Relaxed structures: CdZnO2

Films of CdZnO2 with (11-20) faces were cut to different thicknesses. Each has the bulk's composition, and bare surfaces. Indices refer to the conventional cell of the ordered crystal (R3m). The in-plane lattice was held at the bulk's, and all atoms relaxed.

CdZnO2 (R3m), relaxed in PBEsol (Quantum ESPRESSO):
{"group": "R3m", "cell": {"a": 3.359, "c": 17.009}, "sites": [["Cd", "3a", 0, 0, 0.0035], ["O", "3a", 0, 0, 0.1321], ["O", "3a", 0, 0, 0.6141], ["Zn", "3a", 0, 0, 0.5003]]}
